Relaxed structures: WMoS2Te2

In WMoS2Te2, one Te atom in 8 (next to 3 W) was replaced by P or As. All runs used one cell of 24 atoms, in which the atoms and the lattice relaxed.

P substituting for Te (next to 3 W) in WMoS2Te2 (P3m1), 1 in 8, relaxed in PBE+D3(BJ) (GPAW):
{"group": "P3m1", "cell": {"a": 6.609, "c": 12.608}, "sites": [["Mo", "1a", 0, 0, 0.7385], ["Mo", "3d", 0.5003, 0.0006, 0.7375], ["P", "1a", 0, 0, 0.3667], ["S", "1a", 0, 0, 0.1179], ["S", "1b", "1/3", "2/3", 0.6219], ["S", "3d", 0.0007, 0.5004, 0.1253], ["S", "3d", 0.3311, 0.1656, 0.6211], ["Te", "1b", "1/3", "2/3", 0.8901], ["Te", "3d", 0.3342, 0.1671, 0.8904], ["Te", "3d", 0.5007, 0.0015, 0.3928], ["W", "1b", "1/3", "2/3", 0.2409], ["W", "3d", 0.3235, 0.1618, 0.2408]]}

As substituting for Te (next to 3 W) in WMoS2Te2 (P3m1), 1 in 8, relaxed in PBE+D3(BJ) (GPAW):
{"group": "P3m1", "cell": {"a": 6.624, "c": 12.604}, "sites": [["As", "1a", 0, 0, 0.3782], ["Mo", "1a", 0, 0, 0.7386], ["Mo", "3d", 0.5003, 0.0005, 0.738], ["S", "1a", 0, 0, 0.1196], ["S", "1b", "1/3", "2/3", 0.6221], ["S", "3d", 0.0006, 0.5003, 0.1242], ["S", "3d", 0.3318, 0.1659, 0.6215], ["Te", "1b", "1/3", "2/3", 0.8901], ["Te", "3d", 0.3338, 0.1669, 0.8904], ["Te", "3d", 0.5006, 0.0012, 0.3912], ["W", "1b", "1/3", "2/3", 0.2391], ["W", "3d", 0.3268, 0.1634, 0.2389]]}
